Relaxed structures: LiTaO3

Films of LiTaO3 with (010) faces were cut to different thicknesses. Each has the bulk's composition, and bare surfaces. The in-plane lattice was held at the bulk's, and all atoms relaxed.

The (010) surface of LiTaO3 (Cmcm), 15.0 Å film, relaxed in PBEsol (Quantum ESPRESSO):
40
Lattice="5.6287 0 0 0 6.5897 0 0 0 27.0422" pbc="T T F"
O 1.407 0 6.753
Ta 4.222 3.295 7.354
Li 2.821 0 7.847
Li 5.622 0 7.847
O 2.841 2.051 7.86
O 5.602 2.051 7.86
O 2.841 4.539 7.86
O 5.602 4.539 7.86
Ta 1.407 3.295 8.442
O 4.222 0 9.256
O 1.407 3.295 10.226
Ta 4.222 0 11.045
O 0.002 1.258 11.635
O 2.812 1.258 11.635
Li 2.825 3.295 11.642
Li 5.618 3.295 11.642
O 0.002 5.332 11.635
O 2.812 5.332 11.635
Ta 1.407 0 12.224
O 4.222 3.295 13.022
O 1.407 0 14.02
Ta 4.222 3.295 14.818
Li 0.01 0 15.401
Li 2.804 0 15.401
O 2.816 2.037 15.408
O 5.627 2.037 15.408
O 2.816 4.553 15.408
O 5.627 4.553 15.408
Ta 1.407 3.295 15.998
O 4.222 0 16.817
O 1.407 3.295 17.786
Ta 4.222 0 18.6
O 0.027 1.244 19.182
O 2.787 1.244 19.182
Li 0.007 3.295 19.196
Li 2.807 3.295 19.196
O 0.027 5.346 19.182
O 2.787 5.346 19.182
Ta 1.407 0 19.688
O 4.222 3.295 20.29
